Relaxed structures: CuGaO2

A uniaxial stress strained CuGaO2 along [0001]. Positive strain is tensile. The atoms and the rest of the lattice relaxed, so that the only stress is the imposed one.

CuGaO2 (P63/mmc), -1% uniaxial strain along [0001], relaxed in PBEsol (VASP):
{"group": "P6_3/mmc", "cell": {"a": 2.984, "c": 11.316}, "sites": [["Cu", "2c", "1/3", "2/3", 0.25], ["Ga", "2a", 0, 0, 0], ["O", "4f", "1/3", "2/3", 0.0881]]}

CuGaO2 (P63/mmc), +1% uniaxial strain along [0001], relaxed in PBEsol (VASP):
{"group": "P6_3/mmc", "cell": {"a": 2.964, "c": 11.544}, "sites": [["Cu", "2c", "1/3", "2/3", 0.25], ["Ga", "2a", 0, 0, 0], ["O", "4f", "1/3", "2/3", 0.0889]]}

CuGaO2 (P63/mmc), +2% uniaxial strain along [0001], relaxed in PBEsol (VASP):
{"group": "P6_3/mmc", "cell": {"a": 2.956, "c": 11.659}, "sites": [["Cu", "2c", "1/3", "2/3", 0.25], ["Ga", "2a", 0, 0, 0], ["O", "4f", "1/3", "2/3", 0.0892]]}

CuGaO2 (P63/mmc), +2% uniaxial strain along [0001], other dimensions held, relaxed in PBEsol (VASP):
{"group": "P6_3/mmc", "cell": {"a": 2.974, "c": 11.659}, "sites": [["Cu", "2c", "1/3", "2/3", 0.25], ["Ga", "2a", 0, 0, 0], ["O", "4f", "1/3", "2/3", 0.089]]}
